Relaxed structures: CdZn4O5

In CdZn4O5, every Zn atom was replaced by Mg, Co or Cu. Each began in the structure of CdZn4O5, and the atoms and the lattice relaxed within its symmetry.

CdZn4O5 (I-4m2), relaxed in PBEsol (VASP):
{"group": "I-4m2", "cell": {"a": 3.279, "c": 23.492}, "sites": [["Cd", "2a", 0, 0, 0], ["O", "2c", 0, 0.5, 0.25], ["O", "4f", 0, 0.5, 0.0615], ["O", "4f", 0, 0.5, 0.6557], ["Zn", "4e", 0, 0, 0.2028], ["Zn", "4e", 0, 0, 0.3916]]}

CdCo4O5 (I-4m2), spin-polarized, relaxed in PBEsol (VASP):
{"group": "I-4m2", "cell": {"a": 3.237, "c": 22.323}, "sites": [["Cd", "2a", 0, 0, 0], ["Co", "4e", 0, 0, 0.2049], ["Co", "4e", 0, 0, 0.3857], ["O", "2c", 0, 0.5, 0.25], ["O", "4f", 0, 0.5, 0.0676], ["O", "4f", 0, 0.5, 0.6595]]}

CdCu4O5 (I-4m2), relaxed in PBEsol (VASP):
{"group": "I-4m2", "cell": {"a": 3.288, "c": 22.134}, "sites": [["Cd", "2a", 0, 0, 0], ["Cu", "4e", 0, 0, 0.2033], ["Cu", "4e", 0, 0, 0.3878], ["O", "2c", 0, 0.5, 0.25], ["O", "4f", 0, 0.5, 0.0652], ["O", "4f", 0, 0.5, 0.658]]}
